Relaxed structures from a DFT study of β-Ga2O3 (C2/m) with Sc on 1.67% of the Ga sites (6.3×10²⁰ cm⁻³); periodic array of neutral dopants, site beside 6 O, at the undoped r2SCAN lattice

They can include metastable forms, forms that only their symmetry keeps from distorting, and reference structures, such as a clean host or a free molecule. Many lattices were held, and may come from another functional.

A doped cell (59 Ga, 90 O and 1 Sc atoms), relaxed in r2SCAN on the undoped crystal's lattice:
150
Lattice="7.5168 7.5993 -5.6385 7.5168 -7.5993 -5.6385 -10.8679 0 -5.6456" pbc="T T T"
Ga 4.864 -0.001 -15.253
O 1.59 -0.001 -14.716
O 5.342 -0.003 -13.483
Ga 2.064 3.035 -12.95
Ga 2.069 -3.038 -12.945
Ga 2.069 -0.002 -12.945
O 3.07 -1.52 -12.662
O 9.201 -0.002 -12.66
O 3.065 1.517 -12.661
Ga -1.142 -3.037 -12.329
Ga 4.977 -1.52 -12.326
Ga -1.142 -0.003 -12.329
Ga 11.109 -0.002 -12.331
Ga 4.975 1.517 -12.328
Ga -1.137 3.029 -12.319
O 0.742 -3.038 -11.633
O 6.869 -1.52 -11.634
O 0.742 -0.002 -11.633
O 12.993 -0.002 -11.62
O 6.87 1.506 -11.634
O 0.743 3.033 -11.628
O -1.314 -4.555 -10.927
O 4.809 -3.037 -10.93
O -1.314 -1.52 -10.932
O 10.94 -1.52 -10.932
O 4.809 -0.003 -10.93
O -1.314 1.515 -10.927
O 10.94 1.518 -10.927
O 4.807 3.029 -10.93
O -1.322 4.562 -10.926
Ga 0.573 -4.557 -10.232
Ga 6.702 -3.03 -10.238
Ga 0.572 -1.52 -10.236
Ga 12.822 -1.52 -10.225
Ga 6.702 -0.01 -10.238
Ga 0.573 1.518 -10.232
Ga 12.822 1.519 -10.229
Ga 6.707 3.007 -10.239
Ga 0.563 4.556 -10.233
O -3.654 -6.084 -9.906
O 2.48 -4.557 -9.901
O -3.643 -3.039 -9.91
O 8.612 -3.037 -9.903
O 2.479 -1.52 -9.901
O -3.643 0 -9.91
O 8.612 -0.003 -9.903
O 2.48 1.517 -9.901
O -3.654 3.045 -9.906
O 8.622 3.045 -9.893
O 2.466 4.545 -9.901
O -3.65 6.079 -9.916
Ga 3.481 -6.075 -9.617
Ga -2.652 -4.565 -9.625
Ga 3.48 -3.038 -9.619
Ga -2.643 -1.52 -9.621
Ga 9.614 -1.52 -9.616
Ga 3.48 -0.001 -9.619
Ga -2.652 1.526 -9.625
Ga 9.611 1.515 -9.614
Ga 3.481 3.036 -9.617
Ga -2.652 4.561 -9.615
Ga 3.437 6.079 -9.628
O 0.198 -6.076 -9.075
O -5.928 -4.558 -9.087
O 6.344 -4.538 -9.077
O 0.208 -3.038 -9.081
O -5.926 -1.52 -9.09
O 6.336 -1.52 -9.077
O 0.208 -0.002 -9.081
O -5.928 1.518 -9.087
O 6.344 1.498 -9.077
O 0.198 3.036 -9.075
O -5.927 4.561 -9.078
O 0.206 6.079 -9.077
O 6.312 4.461 -9.019
O -2.19 -4.57 -7.853
O -2.19 1.53 -7.853
O 3.955 6.079 -7.86
O 3.95 -6.079 -7.843
O 10.093 -4.555 -7.841
O 3.954 -3.038 -7.847
O -2.168 -1.52 -7.848
O 10.091 -1.52 -7.843
O 3.954 -0.002 -7.847
O 10.093 1.515 -7.841
O 3.95 3.039 -7.843
O 10.106 4.549 -7.819
O -2.175 4.563 -7.845
Ga 0.687 -6.081 -7.306
Ga 6.821 -4.554 -7.306
Ga 0.686 -3.05 -7.311
Ga -5.451 -1.52 -7.312
Ga 6.819 -1.52 -7.307
Ga 0.686 0.01 -7.311
Ga -5.453 1.525 -7.312
Ga 6.821 1.514 -7.306
Ga 0.687 3.041 -7.306
Ga 6.823 4.533 -7.263
Ga 0.683 6.079 -7.305
O 7.83 -6.062 -6.995
O 1.689 -4.564 -7.019
O -4.458 -3.045 -7.037
O 7.819 -3.036 -7.016
O 1.67 -1.52 -7.003
O -4.458 0.005 -7.037
O 7.819 -0.004 -7.016
O 1.689 1.524 -7.019
O -4.452 3.042 -7.023
O 7.83 3.022 -6.995
O 1.684 4.562 -7.021
O 7.809 6.079 -7.046
Ga 3.598 -4.562 -6.691
Ga -2.551 -3.048 -6.7
Ga -8.662 -1.52 -6.687
Ga 3.592 -1.52 -6.69
Ga -2.551 0.008 -6.7
Ga -8.654 1.53 -6.68
Ga 3.598 1.522 -6.691
Ga -2.542 3.042 -6.689
Ga 3.593 4.561 -6.693
O 5.489 -4.566 -5.998
O -0.658 -3.104 -6.026
O -6.774 -1.52 -5.99
O 5.487 -1.52 -5.999
O -0.658 0.064 -6.026
O -6.774 1.526 -5.99
O 5.489 1.526 -5.998
O -0.647 3.053 -5.996
O 5.477 4.561 -5.981
O 3.443 -3.049 -5.299
O -2.784 -1.52 -5.328
O -8.839 -0.002 -5.288
O 3.443 0.009 -5.299
O -2.71 1.531 -5.291
O 3.423 3.042 -5.288
Ga 5.324 -3.04 -4.602
Ga -6.954 0.004 -4.595
Ga 5.324 0 -4.602
Ga -0.81 1.552 -4.601
Ga 5.305 3.041 -4.591
Sc -0.804 -1.52 -4.545
O -5.051 0.014 -4.263
O 1.105 1.514 -4.255
O 1.199 -1.52 -4.229
Ga 2.152 -3.061 -3.96
Ga 2.152 0.021 -3.96
Ga 2.094 3.044 -3.975
O -1.205 0.098 -3.381
O 2.589 0.01 -2.181
Ga -0.694 0.026 -1.625
